Relaxed structures: HfCrAs

In HfCrAs, one Cr atom in 9 was replaced by Fe or Mo. All runs used one cell of 27 atoms, in which the atoms and the lattice relaxed.

HfCrAs (P31m), relaxed in PBEsol:
{"group": "P31m", "cell": {"a": 6.746, "c": 3.437}, "sites": [["As", "1a", 0, 0, 0.0002], ["As", "2b", "1/3", "2/3", 0.4999], ["Cr", "3c", 0, 0.2513, 0.5002], ["Hf", "3c", 0, 0.5969, 0.9999]]}

HfCrAs (P31m), relaxed in HSE06:
{"group": "P31m", "cell": {"a": 6.809, "c": 3.429}, "sites": [["As", "1a", 0, 0, 0.0011], ["As", "2b", "1/3", "2/3", 0.4994], ["Cr", "3c", 0, 0.2528, 0.5007], ["Hf", "3c", 0, 0.6074, 0.9993]]}

Fe substituting for Cr in HfCrAs (P31m), 1 in 9, spin-polarized, relaxed in PBEsol:
27
Lattice="6.7016 0 3.4649 -3.3504 5.8214 3.4641 -3.3504 -5.8214 3.4641" pbc="T T T"
Cr -1.676 0 1.804
Hf -1.343 -2.349 3.469
As 0.031 0 3.473
Hf 2.729 0 3.483
As 6.654 0 3.476
Hf -1.343 2.349 3.469
Cr -1.683 0 5.132
Cr -2.499 -4.368 5.193
As 0.012 -3.897 5.191
As -3.348 -1.938 5.193
As 3.359 -1.944 5.205
Cr 0.848 -1.47 5.204
Cr 0.848 1.47 5.204
As -3.348 1.938 5.193
As 3.359 1.944 5.205
As 0.012 3.897 5.191
Cr -2.499 4.368 5.193
Hf 2.001 -3.458 6.934
Hf -1.347 -2.368 6.917
Hf -4.012 0 6.912
As -0.043 0 6.91
Hf 2.691 0 6.93
Hf -1.347 2.368 6.917
Hf 2.001 3.458 6.934
Fe -1.673 0 8.648
Cr 0.814 -1.443 8.659
Cr 0.814 1.443 8.659

Mo substituting for Cr in HfCrAs (P31m), 1 in 9, relaxed in PBEsol:
27
Lattice="6.8033 0 3.4404 -3.4012 5.8523 3.4396 -3.4012 -5.8523 3.4396" pbc="T T T"
As 0.054 0 0.04
Cr 0.848 -1.484 1.742
Cr 0.848 1.484 1.742
Hf -1.387 -2.352 3.43
As -0.022 0 3.436
Hf 2.71 0 3.441
Hf -1.387 2.352 3.43
Cr 0.863 -1.471 5.137
Cr 5.094 0 5.131
Cr 0.863 1.471 5.137
As -0.039 -3.864 5.164
As 3.398 -1.954 5.152
As -3.401 -1.949 5.163
Cr -1.699 0 5.188
As -3.401 1.949 5.163
As 3.398 1.954 5.152
As -0.039 3.864 5.164
As 0.07 0 6.846
Hf 2.026 -3.489 6.882
Hf -1.384 -2.344 6.887
Hf -4.062 0 6.882
Hf 2.771 0 6.876
Hf -1.384 2.344 6.887
Hf 2.026 3.489 6.882
Cr 0.875 -1.474 8.601
Mo -1.703 0 8.603
Cr 0.875 1.474 8.601

Mo substituting for Cr in HfCrAs (P31m), 1 in 9, relaxed in HSE06:
27
Lattice="6.8523 0 3.436 -3.4257 5.9117 3.4352 -3.4257 -5.9117 3.4352" pbc="T T T"
As 0.038 0 0.045
Hf -1.355 -2.316 3.431
As -0.011 0 3.428
Hf 2.67 0 3.438
Hf -1.355 2.316 3.431
As 3.421 -1.973 5.149
Cr 0.868 -1.496 5.137
Cr 5.117 0 5.139
Cr 0.868 1.496 5.137
As 3.421 1.973 5.149
Cr -2.562 -4.406 5.166
As -0.023 -3.912 5.154
As -3.425 -1.966 5.161
Cr -1.728 0 5.165
As -3.425 1.966 5.161
As -0.023 3.912 5.154
Cr -2.562 4.406 5.166
As 0.049 0 6.827
Hf 2.077 -3.575 6.884
Hf -1.349 -2.326 6.867
Hf -4.162 0 6.873
Hf 2.709 0 6.872
Hf -1.349 2.326 6.867
Hf 2.077 3.575 6.884
Cr 0.88 -1.49 8.585
Mo -1.733 0 8.589
Cr 0.88 1.49 8.585
